Relaxed structures: Zr3FeSi3

In Zr3FeSi3, one Si atom in 18 (next to 3 Fe) was replaced by Ni, Ga or Ge. All runs used one cell of 42 atoms, in which the atoms and the lattice relaxed.

Zr3FeSi3 (C2/m), relaxed in PBEsol:
{"group": "C2/m", "cell": {"a": 9.853, "b": 3.831, "c": 12.795, "beta": 110.54}, "sites": [["Fe", "4i", 0.2386, 0.5, 0.4134], ["Si", "4i", 0.0423, 0.5, 0.2397], ["Si", "4i", 0.1155, 0.5, 0.0749], ["Si", "4i", 0.1371, 0.5, 0.5493], ["Zr", "4i", 0.0245, 0, 0.3808], ["Zr", "4i", 0.1042, 0, 0.9189], ["Zr", "4i", 0.2454, 0, 0.2269]]}

Ni substituting for Si (next to 3 Fe) in Zr3FeSi3 (C2/m), 1 in 18, spin-polarized, relaxed in PBEsol (doubtful: the result may have an error that comes from the set-up or the analysis):
42
Lattice="4.9282 -5.7312 -0.0107 -4.9282 -5.7312 0.0107 4.5137 0 -11.9984" pbc="T T T"
Si 5.313 -9.573 -11.093
Si 5.314 -5.731 -11.101
Si 5.313 -1.89 -11.093
Zr 3.115 -7.644 -11.02
Zr 8.036 -5.731 -11.044
Zr 3.115 -3.818 -11.02
Zr 5.913 -7.646 -9.285
Zr 5.913 -3.816 -9.285
Zr 0.992 -5.731 -9.18
Si 3.839 -9.567 -9.146
Si 3.877 -5.731 -9.116
Si 3.839 -1.895 -9.146
Zr 3.041 -7.671 -7.442
Zr -1.927 -5.731 -7.423
Zr 3.041 -3.792 -7.442
Fe 0.071 -7.583 -7.067
Fe 0.071 -3.879 -7.067
Fe 5.015 -5.731 -7.044
Si 1.107 -9.533 -6.583
Si 1.107 -1.93 -6.583
Ni 1.331 -5.731 -6.543
Si 3.337 -5.731 -5.457
Si 3.39 -9.548 -5.424
Si 3.39 -1.914 -5.424
Fe 4.43 -7.624 -4.957
Fe 4.43 -3.838 -4.957
Fe -0.488 -5.731 -4.922
Zr 1.444 -7.628 -4.576
Zr 6.419 -5.731 -4.568
Zr 1.444 -3.835 -4.576
Si 0.662 -9.554 -2.873
Si 0.655 -5.731 -2.855
Si 0.662 -1.908 -2.873
Zr 3.53 -5.731 -2.751
Zr -1.402 -7.643 -2.723
Zr -1.402 -3.819 -2.723
Zr 1.393 -7.647 -0.968
Zr -3.532 -5.731 -0.957
Zr 1.393 -3.815 -0.968
Si -0.8 -9.555 -0.9
Si -0.804 -5.731 -0.891
Si -0.8 -1.907 -0.9

Ni substituting for Si (next to 3 Fe) in Zr3FeSi3 (C2/m), 1 in 18, spin-polarized, relaxed in r2SCAN (doubtful):
42
Lattice="4.9944 -5.7694 0.0015 -4.9944 -5.7694 -0.0015 4.5443 0 -12.1712" pbc="T T T"
Si 5.333 -9.625 -11.26
Si 5.333 -1.914 -11.26
Zr 3.105 -7.687 -11.206
Si 5.337 -5.769 -11.243
Zr 8.096 -5.769 -11.211
Zr 3.105 -3.852 -11.206
Zr 5.965 -7.709 -9.412
Zr 0.983 -5.769 -9.382
Zr 5.965 -3.83 -9.412
Si 3.837 -9.629 -9.34
Si 3.866 -5.769 -9.283
Si 3.837 -1.91 -9.34
Zr 3.076 -7.726 -7.56
Zr -1.95 -5.769 -7.568
Zr 3.076 -3.813 -7.56
Fe 0.089 -7.618 -7.241
Fe 5.039 -5.769 -7.165
Fe 0.089 -3.92 -7.241
Si 1.145 -9.605 -6.661
Si 1.145 -1.934 -6.661
Ni 1.297 -5.769 -6.637
Si 3.384 -9.597 -5.53
Si 3.302 -5.769 -5.535
Si 3.384 -1.942 -5.53
Fe 4.503 -7.664 -4.96
Fe -0.502 -5.769 -4.958
Fe 4.503 -3.875 -4.96
Zr 1.475 -7.704 -4.603
Zr 6.477 -5.769 -4.595
Zr 1.475 -3.835 -4.603
Si 0.681 -9.618 -2.857
Si 0.681 -1.92 -2.857
Zr -1.429 -7.681 -2.762
Si 0.706 -5.769 -2.848
Zr 3.563 -5.769 -2.758
Zr -1.429 -3.858 -2.762
Zr 1.426 -7.693 -0.962
Zr -3.566 -5.769 -0.959
Zr 1.426 -3.846 -0.962
Si -0.804 -9.613 -0.916
Si -0.794 -5.769 -0.91
Si -0.804 -1.926 -0.916

Ga substituting for Si (next to 3 Fe) in Zr3FeSi3 (C2/m), 1 in 18, relaxed in PBEsol:
42
Lattice="4.9287 -5.7594 -0.0023 -4.9287 -5.7594 0.0023 4.4938 0 -12.0063" pbc="T T T"
Si 5.298 -9.598 -11.114
Si 5.294 -5.759 -11.107
Si 5.298 -1.92 -11.114
Zr 3.101 -7.678 -11.034
Zr 8.029 -5.759 -11.044
Zr 3.101 -3.841 -11.034
Zr 5.89 -7.681 -9.286
Zr 0.961 -5.759 -9.302
Zr 5.89 -3.837 -9.286
Si 3.83 -9.608 -9.148
Si 3.83 -5.759 -9.125
Si 3.83 -1.91 -9.148
Zr 3.052 -7.706 -7.44
Zr -1.893 -5.759 -7.427
Zr 3.052 -3.813 -7.44
Fe 0.025 -7.716 -7.063
Fe 0.025 -3.803 -7.063
Fe 4.991 -5.759 -7.044
Si 1.118 -9.6 -6.592
Ga 1.171 -5.759 -6.592
Si 1.118 -1.919 -6.592
Si 3.38 -9.595 -5.407
Si 3.402 -5.759 -5.398
Si 3.38 -1.924 -5.407
Fe 4.44 -7.679 -4.956
Fe 4.44 -3.84 -4.956
Fe -0.54 -5.759 -4.916
Zr 1.461 -7.69 -4.568
Zr 6.403 -5.759 -4.568
Zr 1.461 -3.829 -4.568
Si 0.658 -9.601 -2.872
Si 0.663 -5.759 -2.878
Si 0.658 -1.918 -2.872
Zr -1.401 -7.676 -2.719
Zr 3.531 -5.759 -2.718
Zr -1.401 -3.842 -2.719
Zr 1.389 -7.677 -0.975
Zr -3.538 -5.759 -0.971
Zr 1.389 -3.841 -0.975
Si -0.805 -9.596 -0.898
Si -0.803 -5.759 -0.897
Si -0.805 -1.922 -0.898

Ga substituting for Si (next to 3 Fe) in Zr3FeSi3 (C2/m), 1 in 18, relaxed in r2SCAN:
42
Lattice="4.958 -5.8098 -0.006 -4.958 -5.8098 0.006 4.5296 0 -12.0769" pbc="T T T"
Si 5.33 -9.681 -11.18
Si 5.326 -5.81 -11.174
Si 5.33 -1.938 -11.18
Zr 3.131 -7.746 -11.095
Zr 8.088 -5.81 -11.108
Zr 3.131 -3.874 -11.095
Zr 0.976 -5.81 -9.364
Zr 5.932 -7.746 -9.346
Zr 5.932 -3.874 -9.346
Si 3.872 -9.692 -9.196
Si 3.868 -5.81 -9.174
Si 3.872 -1.928 -9.196
Zr 3.085 -7.774 -7.476
Zr -1.886 -5.81 -7.459
Zr 3.085 -3.846 -7.476
Fe 0.033 -7.788 -7.088
Fe 5.03 -5.81 -7.075
Fe 0.033 -3.832 -7.088
Si 1.124 -9.686 -6.632
Ga 1.176 -5.81 -6.635
Si 1.124 -1.934 -6.632
Si 3.412 -9.679 -5.437
Si 3.43 -5.81 -5.429
Si 3.412 -1.941 -5.437
Fe 4.466 -7.745 -5
Fe -0.547 -5.81 -4.955
Fe 4.466 -3.875 -5
Zr 1.463 -7.759 -4.602
Zr 6.436 -5.81 -4.604
Zr 1.463 -3.861 -4.602
Si 0.654 -9.685 -2.894
Si 0.658 -5.81 -2.902
Si 0.654 -1.935 -2.894
Zr -1.409 -7.745 -2.728
Zr 3.553 -5.81 -2.732
Zr -1.409 -3.874 -2.728
Zr 1.396 -7.744 -0.986
Zr -3.561 -5.81 -0.979
Zr 1.396 -3.876 -0.986
Si -0.802 -9.681 -0.903
Si -0.8 -5.81 -0.902
Si -0.802 -1.939 -0.903

Ge substituting for Si (next to 3 Fe) in Zr3FeSi3 (C2/m), 1 in 18, relaxed in PBEsol:
42
Lattice="4.9325 -5.7544 0.0004 -4.9325 -5.7544 -0.0004 4.4908 0 -11.9926" pbc="T T T"
Si 5.293 -9.588 -11.1
Si 5.292 -5.754 -11.094
Si 5.293 -1.92 -11.1
Zr 3.096 -7.671 -11.02
Zr 8.028 -5.754 -11.027
Zr 3.096 -3.837 -11.02
Zr 5.89 -7.675 -9.273
Zr 0.958 -5.754 -9.293
Zr 5.89 -3.834 -9.273
Si 3.828 -9.598 -9.13
Si 3.833 -5.754 -9.116
Si 3.828 -1.911 -9.13
Zr 3.044 -7.69 -7.428
Zr -1.916 -5.754 -7.428
Zr 3.044 -3.818 -7.428
Fe 0.027 -7.699 -7.046
Fe 4.991 -5.754 -7.035
Fe 0.027 -3.81 -7.046
Si 1.115 -9.591 -6.586
Ge 1.156 -5.754 -6.596
Si 1.115 -1.918 -6.586
Si 3.37 -9.59 -5.401
Si 3.415 -5.754 -5.384
Si 3.37 -1.918 -5.401
Fe 4.44 -7.679 -4.952
Fe 4.44 -3.83 -4.952
Fe -0.521 -5.754 -4.936
Zr 1.468 -7.68 -4.561
Zr 6.402 -5.754 -4.563
Zr 1.468 -3.829 -4.561
Si 0.658 -9.591 -2.871
Si 0.66 -5.754 -2.874
Si 0.658 -1.918 -2.871
Zr -1.403 -7.67 -2.72
Zr 3.529 -5.754 -2.713
Zr -1.403 -3.838 -2.72
Zr 1.391 -7.671 -0.972
Zr -3.541 -5.754 -0.972
Zr 1.391 -3.838 -0.972
Si -0.805 -9.588 -0.898
Si -0.803 -5.754 -0.897
Si -0.805 -1.921 -0.898

Ge substituting for Si (next to 3 Fe) in Zr3FeSi3 (C2/m), 1 in 18, relaxed in r2SCAN:
42
Lattice="4.9629 -5.8007 -0.0033 -4.9629 -5.8007 0.0033 4.5274 0 -12.0655" pbc="T T T"
Si 5.325 -9.665 -11.168
Si 5.324 -5.801 -11.162
Si 5.325 -1.936 -11.168
Zr 3.124 -7.733 -11.083
Zr 8.086 -5.801 -11.094
Zr 3.124 -3.868 -11.083
Zr 0.974 -5.801 -9.354
Zr 5.936 -7.737 -9.335
Zr 5.936 -3.865 -9.335
Si 3.87 -9.675 -9.182
Si 3.875 -5.801 -9.167
Si 3.87 -1.926 -9.182
Zr 3.078 -7.754 -7.468
Zr -1.915 -5.801 -7.464
Zr 3.078 -3.847 -7.468
Fe 0.034 -7.763 -7.073
Fe 5.031 -5.801 -7.067
Fe 0.034 -3.838 -7.073
Si 1.121 -9.668 -6.627
Ge 1.163 -5.801 -6.64
Si 1.121 -1.933 -6.627
Si 3.401 -9.667 -5.432
Si 3.444 -5.801 -5.417
Si 3.401 -1.934 -5.432
Fe 4.467 -7.739 -4.997
Fe -0.526 -5.801 -4.977
Fe 4.467 -3.862 -4.997
Zr 1.472 -7.744 -4.594
Zr 6.437 -5.801 -4.599
Zr 1.472 -3.857 -4.594
Si 0.653 -9.669 -2.892
Si 0.656 -5.801 -2.898
Si 0.653 -1.933 -2.892
Zr -1.412 -7.732 -2.73
Zr 3.55 -5.801 -2.729
Zr -1.412 -3.869 -2.73
Zr 1.399 -7.732 -0.982
Zr -3.564 -5.801 -0.978
Zr 1.399 -3.869 -0.982
Si -0.801 -9.665 -0.903
Si -0.799 -5.801 -0.902
Si -0.801 -1.936 -0.903
